Relaxed structures: WS2

In strained WS2, one S atom in 16 was replaced by N, P or Cl. All runs used one cell of 24 atoms, in which the atoms and the lattice normal to the strained plane relaxed.

WS2 (P63/mmc), under +2% of biaxial strain in the (0001) plane, relaxed in PBE+D3(BJ) (VASP):
{"group": "P6_3/mmc", "cell": {"a": 3.217, "c": 12.055}, "sites": [["S", "4f", "1/3", "2/3", 0.1212], ["W", "2d", "1/3", "2/3", 0.75]]}

WS2 (P63/mmc), under +2% of biaxial strain in the (0001) plane, relaxed in vdW-DF-C09 (SIESTA):
{"group": "P6_3/mmc", "cell": {"a": 3.217, "c": 12.051}, "sites": [["S", "4f", "1/3", "2/3", 0.1202], ["W", "2d", "1/3", "2/3", 0.75]]}

N substituting for S in WS2 (P63/mmc), under +2% of biaxial strain in the (0001) plane, 1 in 16, relaxed in PBE+D3(BJ) (VASP):
{"group": "P3m1", "cell": {"a": 6.433, "c": 11.979}, "sites": [["N", "1a", 0, 0, 0.6621], ["S", "1a", 0, 0, 0.8873], ["S", "1c", "2/3", "1/3", 0.1203], ["S", "1c", "2/3", "1/3", 0.3794], ["S", "3d", 0.0019, 0.5009, 0.6171], ["S", "3d", 0.0022, 0.5011, 0.8728], ["S", "3d", 0.1662, 0.3323, 0.3794], ["S", "3d", 0.1671, 0.3342, 0.1204], ["W", "1a", 0, 0, 0.2493], ["W", "1c", "2/3", "1/3", 0.7448], ["W", "3d", 0, 0.5, 0.25], ["W", "3d", 0.1581, 0.3162, 0.7459]]}

N substituting for S in WS2 (P63/mmc), under +2% of biaxial strain in the (0001) plane, 1 in 16, relaxed in vdW-DF-C09 (SIESTA):
{"group": "P3m1", "cell": {"a": 6.433, "c": 11.977}, "sites": [["N", "1a", 0, 0, 0.6618], ["S", "1a", 0, 0, 0.8882], ["S", "1c", "2/3", "1/3", 0.1192], ["S", "1c", "2/3", "1/3", 0.3803], ["S", "3d", 0.0018, 0.5009, 0.6163], ["S", "3d", 0.0022, 0.5011, 0.8738], ["S", "3d", 0.1661, 0.3322, 0.3803], ["S", "3d", 0.1672, 0.3343, 0.1193], ["W", "1a", 0, 0, 0.2492], ["W", "1c", "2/3", "1/3", 0.7449], ["W", "3d", 0, 0.5, 0.25], ["W", "3d", 0.158, 0.316, 0.7459]]}

P substituting for S in WS2 (P63/mmc), under +2% of biaxial strain in the (0001) plane, 1 in 16, relaxed in PBE+D3(BJ) (VASP):
{"group": "P3m1", "cell": {"a": 6.433, "c": 11.912}, "sites": [["P", "1a", 0, 0, 0.6166], ["S", "1a", 0, 0, 0.8787], ["S", "1c", "2/3", "1/3", 0.1218], ["S", "1c", "2/3", "1/3", 0.3818], ["S", "3d", 0.0008, 0.5004, 0.619], ["S", "3d", 0.1657, 0.3315, 0.382], ["S", "3d", 0.167, 0.334, 0.1214], ["S", "3d", 0.5014, 0.0028, 0.8781], ["W", "1a", 0, 0, 0.2512], ["W", "1c", "2/3", "1/3", 0.7477], ["W", "3d", 0.0003, 0.5001, 0.2521], ["W", "3d", 0.1662, 0.3323, 0.7482]]}

P substituting for S in WS2 (P63/mmc), under +2% of biaxial strain in the (0001) plane, 1 in 16, relaxed in vdW-DF-C09 (SIESTA):
{"group": "P3m1", "cell": {"a": 6.433, "c": 11.916}, "sites": [["P", "1a", 0, 0, 0.6155], ["S", "1a", 0, 0, 0.8797], ["S", "1c", "2/3", "1/3", 0.1208], ["S", "1c", "2/3", "1/3", 0.3828], ["S", "3d", 0.0009, 0.5004, 0.6181], ["S", "3d", 0.1657, 0.3315, 0.3829], ["S", "3d", 0.167, 0.334, 0.1203], ["S", "3d", 0.5014, 0.0027, 0.8791], ["W", "1a", 0, 0, 0.2511], ["W", "1c", "2/3", "1/3", 0.7477], ["W", "3d", 0.0003, 0.5001, 0.2521], ["W", "3d", 0.1662, 0.3324, 0.7483]]}

Cl substituting for S in WS2 (P63/mmc), under +2% of biaxial strain in the (0001) plane, 1 in 16, relaxed in PBE+D3(BJ) (VASP):
{"group": "P3m1", "cell": {"a": 6.433, "c": 12.063}, "sites": [["Cl", "1a", 0, 0, 0.6122], ["S", "1a", 0, 0, 0.8762], ["S", "1c", "2/3", "1/3", 0.1208], ["S", "1c", "2/3", "1/3", 0.3789], ["S", "3d", 0.0022, 0.5011, 0.8807], ["S", "3d", 0.1666, 0.3331, 0.1211], ["S", "3d", 0.1668, 0.3336, 0.3786], ["S", "3d", 0.5007, 0.0013, 0.6219], ["W", "1a", 0, 0, 0.2499], ["W", "1c", "2/3", "1/3", 0.7513], ["W", "3d", 0.1703, 0.3407, 0.7515], ["W", "3d", 0.5002, 0.0003, 0.2498]]}

Cl substituting for S in WS2 (P63/mmc), under +2% of biaxial strain in the (0001) plane, 1 in 16, relaxed in vdW-DF-C09 (SIESTA):
{"group": "P3m1", "cell": {"a": 6.433, "c": 12.059}, "sites": [["Cl", "1a", 0, 0, 0.6113], ["S", "1a", 0, 0, 0.8772], ["S", "1c", "2/3", "1/3", 0.1199], ["S", "1c", "2/3", "1/3", 0.3799], ["S", "3d", 0.002, 0.501, 0.8817], ["S", "3d", 0.1665, 0.3331, 0.1201], ["S", "3d", 0.1668, 0.3336, 0.3797], ["S", "3d", 0.5006, 0.0012, 0.6208], ["W", "1a", 0, 0, 0.25], ["W", "1c", "2/3", "1/3", 0.7512], ["W", "3d", 0.1703, 0.3407, 0.7514], ["W", "3d", 0.5001, 0.0003, 0.2499]]}
